CdIrAl2 (Fm-3m)

CdIrAl2 was derived from LiIrGa2 (Fm-3m) by replacing Ga by Al, then replacing Li by Cd.

Structure relaxed by PBE in the program GPAW. Relaxed separately: the machine-learned potential PET-OMat-S and r2SCAN (GPAW).

Computing times, on virtual CPUs of a shared server
Method | k-points | One run
PBE (GPAW) | 11×11×11 | 30 s on 2 CPUs
r2SCAN (GPAW) | 11×11×11 | 79 s on 2 CPUs
PET-OMat-S | n/a | under 1 s on 1 CPU
One run is the wall time to compute the 4-atom cell from scratch, at fixed geometry with those k-points, plus any analysis of its bands, orbitals and charges, which differs between methods.

A machine-learned potential finds that this structure, once disturbed, distorts and gains at least 51 meV per atom. The density of states is a broadened average over interpolated bands, and can be 20% or more from the value at the Fermi level itself. The Fermi velocity is from interpolated bands, which at times puts it 10 to 20% too low.

The crystal is cubic (Fm-3m). Its primitive cell in extended XYZ format, in Å:
4
Lattice="0 3.154 3.154 3.154 0 3.154 3.154 3.154 0" pbc="T T T"
Cd 3.154 3.154 3.154
Al 1.577 1.577 1.577
Al 4.731 4.731 4.731
Ir 0 0 0

At 0 K, PBE finds it unstable against strain.

Property | PBE | PET-OMat-S | r2SCAN
Formation energy (eV/atom) | −0.205 | −0.210 | n/a
Volume per atom (Å³) | 15.69 | 15.71 | 15.33
Density of states at E_F (states/eV per atom) | 0.29 | n/a | 0.27
Highest phonon at Γ (cm⁻¹) | 250 | 247 | n/a
Mean Fermi velocity (10⁵ m/s) | 8.7 | n/a | 9.3

It has no band gap in PBE.